Relaxed structures: Gd2SiO5

In Gd2SiO5, one O atom in 20 (site 2 of 5) was replaced by N or F. All runs used one cell of 32 atoms, in which the atoms and the lattice relaxed.

Gd2SiO5 (P21/c), spin-polarized, relaxed in PBEsol:
{"group": "P2_1/c", "cell": {"a": 9.101, "b": 6.998, "c": 6.718, "beta": 107.33}, "sites": [["Gd", "4e", 0.0268, 0.1247, 0.2339], ["Gd", "4e", 0.3851, 0.1463, 0.0816], ["O", "4e", 0.1132, 0.6372, 0.9912], ["O", "4e", 0.1165, 0.1195, 0.9476], ["O", "4e", 0.2947, 0.0712, 0.3545], ["O", "4e", 0.3672, 0.044, 0.7455], ["O", "4e", 0.404, 0.7278, 0.5485], ["Si", "4e", 0.2975, 0.5877, 0.0385]]}

N substituting for O (site 2 of 5) in Gd2SiO5 (P21/c), 1 in 20, spin-polarized, relaxed in PBEsol (doubtful):
32
Lattice="2.0162 -0.0255 -6.4009 0.0048 -7.0124 -0.026 -9.1247 0.0062 -0.0045" pbc="T T T"
O 0.954 -2.569 -6.361
O -3.532 -5.443 -6.159
Si -4.472 -4.144 -6.186
O 0.865 -6.259 -6.061
Gd -3.774 -1.045 -5.897
O -0.951 -4.062 -5.491
O -4.179 -3.216 -4.873
Gd -7.368 -0.913 -4.882
O -1.866 -6.707 -4.799
Gd 1.235 -4.426 -4.714
O -5.133 -0.5 -4.146
Gd -2.338 -4.531 -3.74
N -6.925 -2.643 -3.569
O -2.567 -1.907 -3.492
Si -1.638 -0.602 -3.441
O -7.053 -6.056 -3.264
O -0.052 -0.933 -3.139
Si -5.465 -6.402 -2.99
O -4.512 -5.113 -2.93
O -0.14 -4.353 -2.874
Gd -4.748 -2.465 -2.693
O -1.967 -6.501 -2.284
Gd -8.381 -2.607 -1.705
O -2.85 -3.829 -1.584
O -5.22 -0.302 -1.634
Gd 0.248 -6.142 -1.509
O -6.176 -3.015 -0.986
Gd -3.369 -5.99 -0.556
Si -2.642 -2.905 -0.257
O -3.606 -1.626 -0.296
O -7.957 -0.838 -0.338
O -8.08 -4.463 -0.05

F substituting for O (site 2 of 5) in Gd2SiO5 (P21/c), 1 in 20, spin-polarized, relaxed in PBEsol:
32
Lattice="2.0313 0.0101 -6.3548 -0.0086 -7.2826 0.0088 -9.0579 -0.011 0.0381" pbc="T T T"
O 0.967 -2.647 -6.253
Si -4.429 -4.195 -6.062
O 0.882 -6.376 -6.009
O -3.42 -5.44 -6.008
Gd -3.712 -1.137 -5.755
O -0.901 -4.22 -5.448
Gd -7.34 -0.838 -4.89
O -1.808 -6.987 -4.8
Gd 1.26 -4.616 -4.681
O -4.238 -3.312 -4.698
O -5.157 -0.605 -4.026
Gd -2.333 -4.804 -3.737
F -6.88 -2.766 -3.474
O -2.576 -1.824 -3.478
Si -1.566 -0.58 -3.449
O -6.99 -6.291 -3.184
O -0.001 -1.02 -3.163
Si -5.431 -6.721 -2.876
O -4.409 -5.487 -2.831
O -0.097 -4.502 -2.841
Gd -4.582 -2.466 -2.517
O -1.867 -6.73 -2.269
O -2.799 -3.937 -1.612
Gd -8.439 -2.732 -1.562
Gd 0.306 -6.339 -1.494
O -5.21 -0.304 -1.513
O -6.193 -3.086 -0.906
Gd -3.366 -6.147 -0.571
O -3.631 -1.841 -0.308
O -7.946 -0.876 -0.304
Si -2.624 -3.083 -0.23
O -8.032 -4.628 0.019
